Relaxed structures: Y2CrMnO6

One point defect at a time was put into Y2CrMnO6: Y vacancy; Cr-on-Y antisite; Mn-on-Y antisite. The perfect cell has 40 atoms. Its lattice was held, and the atoms relaxed.

Y2CrMnO6 (P21/c), spin-polarized, not the ground state, relaxed in r2SCAN:
{"group": "P2_1/c", "cell": {"a": 5.297, "b": 5.67, "c": 9.034, "beta": 125.31}, "sites": [["Cr", "2d", 0.5, 0, 0.5], ["Mn", "2a", 0, 0, 0], ["O", "4e", 0.1364, 0.0372, 0.2445], ["O", "4e", 0.2515, 0.6858, 0.0558], ["O", "4e", 0.365, 0.1963, 0.0522], ["Y", "4e", 0.2692, 0.0735, 0.7507]]}

Y2CrMnO6 (P21/c), spin-polarized, not the ground state, relaxed in PBEsol:
{"group": "P2_1/c", "cell": {"a": 5.254, "b": 5.647, "c": 8.973, "beta": 125.33}, "sites": [["Cr", "2d", 0.5, 0, 0.5], ["Mn", "2a", 0, 0, 0], ["O", "4e", 0.1365, 0.0369, 0.2457], ["O", "4e", 0.2495, 0.6867, 0.0552], ["O", "4e", 0.3664, 0.1967, 0.0524], ["Y", "4e", 0.2702, 0.0757, 0.7506]]}

A neutral Y vacancy in Y2CrMnO6 (P21/c), 40-atom cell, spin-polarized, not the ground state, relaxed in r2SCAN:
39
Lattice="5.2973 5.6699 0.0099 -5.2973 5.6699 -0.0099 -5.2358 0 7.3619" pbc="T T T"
Cr -2.61 2.879 0.033
Cr 2.575 2.85 0.024
Mn -0.007 5.561 0.038
Mn -5.27 5.684 -0.001
O 1.082 1.536 0.33
O 1.683 4.654 0.265
O 1.056 7.388 0.347
O -3.712 4.551 0.381
O -5.824 5.429 1.797
O -0.531 5.606 1.806
Y -2.726 6.096 1.848
Y 2.575 6.079 1.839
Y 0.086 8.847 1.848
O -2.205 2.62 1.88
O -2.118 8.319 1.863
O -3.641 4.502 3.282
O 1.756 4.671 3.428
O -4.119 7.264 3.411
O 1.086 7.397 3.355
Mn -2.589 2.862 3.646
Cr 0.019 5.538 3.641
Cr -5.257 5.67 3.665
Mn -2.702 8.531 3.651
O -6.292 3.931 4.002
O -6.859 6.847 4.058
O -1.524 6.773 4.077
O -1.097 3.993 4.173
Y -5.361 2.409 5.48
O -3.177 3.036 5.495
Y -7.818 5.304 5.492
Y -2.536 5.296 5.536
Y -5.332 8.079 5.519
O -3.15 8.713 5.499
O -4.748 5.834 5.553
O 0.562 5.824 5.56
O -6.352 4.043 6.848
O -6.831 6.815 6.979
O -1.493 6.788 7.005
O -6.26 9.64 7.006

A neutral Y vacancy in Y2CrMnO6 (P21/c), 40-atom cell, spin-polarized, not the ground state, relaxed in PBEsol:
39
Lattice="5.2541 5.6473 0.0063 -5.2541 5.6473 -0.0063 -5.198 0 7.3145" pbc="T T T"
Cr 2.546 2.846 0.025
Cr -2.582 2.867 0.041
Mn -0.005 5.519 0.042
Mn -5.235 5.662 0.001
O 1.103 1.562 0.31
O 1.684 4.624 0.268
O 1.05 7.37 0.345
O -3.656 4.521 0.382
O -5.786 5.42 1.801
O -0.526 5.571 1.81
Y -2.713 6.089 1.823
Y 2.543 6.069 1.828
O -2.097 8.296 1.849
Y 0.094 8.833 1.829
O -2.171 2.61 1.851
O -3.622 4.505 3.253
O 1.06 7.345 3.318
O 1.726 4.635 3.406
O -4.102 7.251 3.366
Mn -2.565 2.859 3.62
Cr 0.015 5.504 3.612
Cr -5.215 5.655 3.647
Mn -2.683 8.491 3.634
O -6.249 3.917 3.987
O -6.799 6.802 4.036
O -1.528 6.755 4.045
O -1.065 3.999 4.152
Y -5.318 2.384 5.446
O -3.153 3.028 5.459
Y -7.76 5.272 5.468
Y -2.506 5.267 5.506
O -4.704 5.805 5.51
O 0.549 5.806 5.502
Y -5.309 8.032 5.509
O -3.141 8.672 5.474
O -6.308 4.008 6.805
O -6.78 6.781 6.939
O -1.51 6.78 6.951
O -6.217 9.58 6.969

A neutral Cr-on-Y antisite in Y2CrMnO6 (P21/c), 40-atom cell, spin-polarized, not the ground state, relaxed in r2SCAN:
40
Lattice="5.2973 5.6699 0.0099 -5.2973 5.6699 -0.0099 -5.2358 0 7.3619" pbc="T T T"
Mn 0.005 0.076 0.017
Cr -2.606 2.86 -0.002
Mn 0.013 5.516 0.008
Cr 2.586 2.891 0.067
O 1.793 4.694 0.251
O -3.667 4.612 0.38
O 1.08 7.462 0.426
O 0.902 2.062 0.596
O -0.538 5.177 1.791
O -5.869 5.468 1.788
Y -2.686 6.091 1.83
Y 2.558 6.095 1.806
Y 0.105 8.943 1.819
O -1.886 2.62 1.886
O -2.042 8.288 1.887
Cr 0.028 3.195 2.259
O 1.579 4.5 3.16
O 1.026 7.35 3.233
O -3.631 4.6 3.256
O -4.372 7.422 3.277
Mn -2.592 2.814 3.664
Cr 0.048 5.643 3.651
Cr -5.28 5.672 3.661
Mn -2.626 8.504 3.668
O -6.245 3.945 4.01
O -0.857 3.884 4.035
O -1.596 6.696 4.022
O -6.901 6.711 4.093
Y -5.346 2.465 5.504
O -3.164 3.032 5.471
Y -2.501 5.249 5.531
Y -7.809 5.266 5.535
O -3.195 8.708 5.483
O -4.689 5.861 5.551
O 0.626 5.935 5.565
Y -5.355 8.041 5.602
O -6.372 3.974 6.777
O -1.552 6.824 6.944
O -6.272 9.546 6.955
O -6.945 6.765 7.057

A neutral Cr-on-Y antisite in Y2CrMnO6 (P21/c), 40-atom cell, spin-polarized, not the ground state, relaxed in PBEsol:
40
Lattice="5.2541 5.6473 0.0063 -5.2541 5.6473 -0.0063 -5.198 0 7.3145" pbc="T T T"
Mn 0.008 0.076 0.017
Cr -2.587 2.849 0.006
Mn 0.011 5.496 0.007
Cr 2.562 2.876 0.062
O 1.785 4.669 0.248
O -3.633 4.588 0.382
O 1.061 7.421 0.418
O 0.893 2.051 0.584
O -0.537 5.152 1.786
O -5.824 5.45 1.785
Y -2.664 6.074 1.822
Y 2.532 6.078 1.794
Y 0.108 8.917 1.807
O -1.872 2.61 1.859
O -2.025 8.258 1.864
Cr 0.026 3.188 2.232
O 1.575 4.484 3.153
O -3.598 4.578 3.241
O 1.013 7.324 3.209
O -4.336 7.392 3.247
Mn -2.572 2.805 3.64
Cr 0.045 5.621 3.625
Cr -5.234 5.654 3.638
Mn -2.606 8.467 3.647
O -6.194 3.934 3.987
O -0.859 3.88 4.026
O -1.591 6.678 3.992
O -6.848 6.691 4.063
O -3.149 3.016 5.444
Y -5.311 2.445 5.47
Y -7.748 5.235 5.494
Y -2.477 5.216 5.493
O -4.646 5.837 5.509
O 0.619 5.909 5.52
O -3.18 8.672 5.457
Y -5.324 8.001 5.563
O -6.319 3.963 6.742
O -1.55 6.797 6.899
O -6.219 9.511 6.917
O -6.898 6.736 7.011

A neutral Mn-on-Y antisite in Y2CrMnO6 (P21/c), 40-atom cell, spin-polarized, not the ground state, relaxed in r2SCAN:
40
Lattice="5.2973 5.6699 0.0099 -5.2973 5.6699 -0.0099 -5.2358 0 7.3619" pbc="T T T"
Mn 0.003 0.034 0.011
Cr 2.609 2.857 0.035
Mn 0.014 5.57 0.013
O 1.734 4.63 0.304
O 0.992 1.838 0.449
O -3.665 4.578 0.377
O 1.049 7.434 0.415
O -0.507 5.28 1.807
O -5.859 5.484 1.794
Y -2.667 6.073 1.83
Y 2.552 6.096 1.839
Y 0.108 8.933 1.837
O -2.029 2.632 1.874
Mn 0.023 3.064 1.869
O -2.067 8.301 1.878
O -3.663 4.618 3.258
O -4.266 7.444 3.268
O 1.04 7.371 3.283
O 1.734 4.627 3.378
Mn -2.599 2.846 3.676
Cr 0.044 5.603 3.671
Cr -5.261 5.692 3.666
Mn -2.657 8.525 3.658
O -6.278 3.932 4.007
O -1.593 6.765 4.035
O -6.85 6.757 4.107
O -1.002 3.987 4.165
Y -5.353 2.429 5.485
O -3.179 3.037 5.487
Y -7.808 5.265 5.509
Y -2.504 5.261 5.537
O -3.188 8.698 5.478
O -4.69 5.873 5.551
O 0.602 5.899 5.577
Y -5.367 8.081 5.557
O -6.335 3.949 6.835
O -6.896 6.773 7.033
O -1.564 6.808 6.965
O -6.264 9.563 7
Cr -7.874 2.849 7.355

A neutral Mn-on-Y antisite in Y2CrMnO6 (P21/c), 40-atom cell, spin-polarized, not the ground state, relaxed in PBEsol:
40
Lattice="5.2541 5.6473 0.0063 -5.2541 5.6473 -0.0063 -5.198 0 7.3145" pbc="T T T"
Mn 0.003 0.037 0.012
Cr 2.587 2.848 0.033
Mn 0.012 5.535 0.012
O 1.732 4.612 0.295
O -3.633 4.561 0.384
O 1.034 7.399 0.41
O 0.978 1.844 0.451
O -0.503 5.233 1.804
O -5.82 5.464 1.794
Y -2.643 6.061 1.827
Y 2.522 6.084 1.823
Y 0.108 8.912 1.825
O -2.002 2.627 1.852
Mn 0.021 3.041 1.862
O -2.045 8.269 1.855
O -3.62 4.586 3.245
O -4.252 7.398 3.232
O 1.027 7.351 3.263
O 1.723 4.635 3.358
Cr 0.043 5.577 3.646
Cr -5.221 5.669 3.643
Mn -2.642 8.497 3.632
Mn -2.582 2.835 3.655
O -6.21 3.931 3.987
O -1.576 6.717 4.003
O -0.994 3.963 4.139
O -6.806 6.748 4.076
Y -5.325 2.41 5.443
O -3.164 3.021 5.459
Y -7.746 5.236 5.469
Y -2.481 5.231 5.498
O -4.653 5.849 5.506
O 0.599 5.877 5.532
Y -5.33 8.034 5.529
O -3.173 8.665 5.453
O -6.288 3.939 6.793
O -1.56 6.788 6.916
O -6.85 6.749 6.989
O -6.214 9.524 6.958
Cr -7.818 2.841 7.31
